Relaxed structures: HfZr2TiO8

Hydrostatic pressure was applied to HfZr2TiO8. The atoms and the lattice relaxed at each pressure.

HfZr2TiO8 (Pmm2), unstable to distortion according to a learned potential, relaxed in PBEsol (Quantum ESPRESSO):
{"group": "Pmm2", "cell": {"a": 3.544, "b": 4.992, "c": 7.033}, "sites": [["Hf", "1a", 0, 0, 0.5062], ["O", "2g", 0, 0.248, 0.2514], ["O", "2g", 0, 0.2613, 0.749], ["O", "2h", 0.5, 0.2527, 0.5094], ["O", "2h", 0.5, 0.2545, 0.991], ["Ti", "1d", 0.5, 0.5, 0.7487], ["Zr", "1a", 0, 0, 0.9935], ["Zr", "1d", 0.5, 0.5, 0.25]]}

HfZr2TiO8 (Pmm2), at 3 GPa, relaxed in PBEsol (Quantum ESPRESSO):
{"group": "Pmm2", "cell": {"a": 3.531, "b": 4.973, "c": 7.006}, "sites": [["Hf", "1a", 0, 0, 0.5061], ["O", "2g", 0, 0.2479, 0.2513], ["O", "2g", 0, 0.2616, 0.749], ["O", "2h", 0.5, 0.2528, 0.5094], ["O", "2h", 0.5, 0.2546, 0.9908], ["Ti", "1d", 0.5, 0.5, 0.7491], ["Zr", "1a", 0, 0, 0.9935], ["Zr", "1d", 0.5, 0.5, 0.2502]]}

HfZr2TiO8 (Pmm2), at 6 GPa, relaxed in PBEsol (Quantum ESPRESSO):
{"group": "Pmm2", "cell": {"a": 3.518, "b": 4.955, "c": 6.981}, "sites": [["Hf", "1a", 0, 0, 0.5061], ["O", "2g", 0, 0.2479, 0.2513], ["O", "2g", 0, 0.2619, 0.749], ["O", "2h", 0.5, 0.2528, 0.5094], ["O", "2h", 0.5, 0.2547, 0.9908], ["Ti", "1d", 0.5, 0.5, 0.7492], ["Zr", "1a", 0, 0, 0.9935], ["Zr", "1d", 0.5, 0.5, 0.2503]]}

HfZr2TiO8 (Pmm2), at 12 GPa, relaxed in PBEsol (Quantum ESPRESSO):
{"group": "Pmm2", "cell": {"a": 3.495, "b": 4.923, "c": 6.933}, "sites": [["Hf", "1a", 0, 0, 0.5061], ["O", "2g", 0, 0.2478, 0.2512], ["O", "2g", 0, 0.2624, 0.749], ["O", "2h", 0.5, 0.253, 0.5095], ["O", "2h", 0.5, 0.2548, 0.9906], ["Ti", "1d", 0.5, 0.5, 0.7494], ["Zr", "1a", 0, 0, 0.9935], ["Zr", "1d", 0.5, 0.5, 0.2503]]}
